Relaxed structures: V2O3

In V2O3, a fraction x of the V atoms was replaced by Ti. Every composition used one cell of 10 atoms with 4 of these sites, and the atoms and the lattice relaxed.

TiV3O6 (R3), spin-polarized, relaxed in r2SCAN (VASP):
{"group": "R3", "cell": {"a": 5.021, "c": 14.061}, "sites": [["O", "9b", 0.0201, 0.6733, 0.9157], ["O", "9b", 0.0306, 0.3566, 0.4166], ["Ti", "3a", 0, 0, 0.8505], ["V", "3a", 0, 0, 0.1524], ["V", "3a", 0, 0, 0.346], ["V", "3a", 0, 0, 0.6543]]}

TiV3O6 (R3), spin-polarized, relaxed in PBEsol (Quantum ESPRESSO) (doubtful):
{"group": "R3", "cell": {"a": 4.841, "c": 14.158}, "sites": [["O", "9b", 0.0113, 0.3431, 0.4175], ["O", "9b", 0.0145, 0.6692, 0.9164], ["Ti", "3a", 0, 0, 0.6571], ["V", "3a", 0, 0, 0.1594], ["V", "3a", 0, 0, 0.3414], ["V", "3a", 0, 0, 0.8404]]}

TiVO3 (R3c), spin-polarized, not the ground state, relaxed in r2SCAN (VASP):
{"group": "R3c", "cell": {"a": 5.046, "c": 14.137}, "sites": [["O", "18b", 0.0296, 0.3463, 0.4158], ["Ti", "6a", 0, 0, 0.3503], ["V", "6a", 0, 0, 0.1524]]}

Ti3VO6 (R3), spin-polarized, relaxed in r2SCAN (VASP):
{"group": "R3", "cell": {"a": 5.073, "c": 13.953}, "sites": [["O", "9b", 0.0016, 0.6861, 0.249], ["O", "9b", 0.0109, 0.3131, 0.7512], ["Ti", "3a", 0, 0, 0.1519], ["Ti", "3a", 0, 0, 0.6538], ["Ti", "3a", 0, 0, 0.8483], ["V", "3a", 0, 0, 0.3453]]}
